Relaxed structures: Pt3Au

Films of Pt3Au with (001) faces were cut to different thicknesses. Each has the bulk's composition, and bare surfaces. Indices refer to the conventional cell of the ordered crystal (C2/c). On the cubic axes of the simpler crystal in which Pt and Au aren't told apart, (001) is of the type {111}. The in-plane lattice was held at the bulk's, and all atoms relaxed.

Pt3Au (C2/c), relaxed in PBEsol (VASP):
{"group": "C2/c", "cell": {"a": 9.698, "b": 5.589, "c": 4.838, "beta": 109.27}, "sites": [["Au", "4e", 0, 0.1243, 0.75], ["Pt", "4e", 0, 0.3784, 0.25], ["Pt", "8f", 0.248, 0.3745, 0.7444]]}

The (001) surface of Pt3Au (C2/c), 4.6 Å film, relaxed in PBEsol (VASP):
8
Lattice="5.5895 0 0 -2.7947 4.8486 0 0 0 15.335" pbc="T T F"
Au 4.936 0.42 6.33
Pt 2.109 0.419 6.571
Pt 0.727 2.816 6.571
Pt 3.511 2.828 6.567
Pt 3.481 1.178 8.764
Pt -0.716 3.617 8.768
Pt 2.068 3.63 8.764
Au 0.654 1.177 9.005

The (001) surface of Pt3Au (C2/c), 6.9 Å film, relaxed in PBEsol (VASP):
12
Lattice="5.5895 0 0 -2.7947 4.8486 0 0 0 17.619" pbc="T T F"
Au 4.91 0.478 6.348
Pt 2.122 0.474 6.523
Pt 0.716 2.913 6.562
Pt 3.497 2.896 6.576
Au 0.653 1.198 8.81
Pt 3.467 1.198 8.81
Pt -0.714 3.621 8.794
Pt 2.081 3.623 8.825
Pt 0.702 4.348 11.043
Pt 2.122 1.922 11.096
Pt -2.079 4.332 11.058
Au -0.679 1.917 11.271

The (001) surface of Pt3Au (C2/c), 9.1 Å film, relaxed in PBEsol (VASP):
16
Lattice="5.5895 0 0 -2.7947 4.8486 0 0 0 19.903" pbc="T T F"
Au 4.916 0.509 6.366
Pt 2.123 0.497 6.517
Pt 3.503 2.934 6.606
Pt 0.721 2.952 6.563
Au 0.685 1.228 8.793
Pt 3.48 1.227 8.796
Pt -0.698 3.673 8.822
Pt 2.089 3.66 8.853
Pt 0.706 4.382 11.05
Au -0.685 1.966 11.11
Pt 2.11 1.967 11.107
Pt -2.096 4.37 11.081
Pt 4.868 0.242 13.34
Pt 2.086 0.26 13.297
Pt 3.467 2.697 13.386
Au 0.674 2.685 13.537
